Tetragonal Ni8CN from first principles

The starting structure is that of Mn4N (Pm-3m), with half of the N replaced by C and Mn replaced by Ni in one ordered arrangement.

How was it computed?
We optimised the atoms and lattice with plane-wave PBEsol, keeping the symmetry. For comparison we relaxed it with the machine-learned potential MACE-MPA-0.

Computing times, on virtual CPUs of a shared Intel Xeon (Granite Rapids) server
Method | k-points | One run
PBEsol | 9×9×5 | 2.1 min on 2 CPUs
r2SCAN | 9×9×5 | 3.4 min on 2 CPUs
MACE-MPA-0 | n/a | under 1 s on 1 CPU
One run is the wall time to compute the 10-atom cell from scratch, at fixed geometry with those k-points, plus any analysis of its bands, orbitals and charges, which differs between methods.

The formation energy's elemental references include diamond-cubic C. Bulk Ni8CN was computed with parallel spins. At its relaxed geometry under PBEsol, the lower of two antiparallel starts ends within 15 meV per magnetic atom, so the true order is left open.

Where are the atoms?
The crystal is tetragonal (P4/mmm). Its primitive cell in JSON:
{"lattice_angstrom": [[3.6806, 0.0, 0.0], [0.0, 3.6806, 0.0], [0.0, 0.0, 7.3513]], "species": ["C", "N", "Ni", "Ni", "Ni", "Ni", "Ni", "Ni", "Ni", "Ni"], "fractional": [[0.5, 0.5, 0.0], [0.5, 0.5, 0.5], [0.0, 0.0, 0.7487], [0.5, 0.0, 0.0], [0.0, 0.5, 0.0], [0.5, 0.5, 0.7525], [0.0, 0.0, 0.2513], [0.5, 0.0, 0.5], [0.0, 0.5, 0.5], [0.5, 0.5, 0.2475]]}

What does the calculation predict?
Method | Formation energy (eV/atom) | Spin moment per atom (μB) | Volume per atom (Å³) | Bulk modulus (GPa)
PBEsol | 0.114 | 0.22 | 9.96 | n/a
MACE-MPA-0 | 0.105 | n/a | 10.11 | 217

It has no band gap in PBEsol, and the states at the Fermi level are mainly Ni d. r2SCAN in a DFT program disagrees on the spin moment per atom, giving 0.38 μB. The hybrid HSEsol in a DFT program has no result, as its electronic state failed the program's own checks.

What is known of its stability?
At 0 K, MACE-MPA-0 finds no imaginary vibration in a supercell of 40 atoms. In PBEsol it is unstable against its elements.